Relaxed structures: TiVO4

In TiVO4, a fraction x of the Ti atoms was replaced by Hf. Every composition used one cell of 12 atoms with 2 of these sites, and the atoms and the lattice relaxed.

HfTiV2O8 (Pm), spin-polarized, relaxed in PBE (VASP):
{"group": "Pm", "cell": {"a": 5.969, "b": 3.852, "c": 8.997, "beta": 90.48}, "sites": [["Hf", "1b", 0.5086, 0.5, 0.3832], ["O", "1a", 0.2369, 0, 0.0011], ["O", "1a", 0.463, 0, 0.3178], ["O", "1a", 0.7346, 0, 0.9883], ["O", "1a", 0.9844, 0, 0.6775], ["O", "1b", 0.2819, 0.5, 0.541], ["O", "1b", 0.5091, 0.5, 0.1497], ["O", "1b", 0.798, 0.5, 0.4811], ["O", "1b", 0.9969, 0.5, 0.8445], ["Ti", "1b", 0.0128, 0.5, 0.6268], ["V", "1a", 0.4881, 0, 0.101], ["V", "1a", 0.9857, 0, 0.8879]]}

HfVO4 (Pmc21), spin-polarized, relaxed in PBE (VASP):
{"group": "Pmc2_1", "cell": {"a": 3.899, "b": 9.194, "c": 6.036}, "sites": [["Hf", "2b", 0.5, 0.3743, 0.9847], ["O", "2a", 0, 0.0049, 0.2692], ["O", "2a", 0, 0.312, 0.0255], ["O", "2b", 0.5, 0.1457, 0.0053], ["O", "2b", 0.5, 0.4648, 0.6967], ["V", "2a", 0, 0.1018, 0.0186]]}
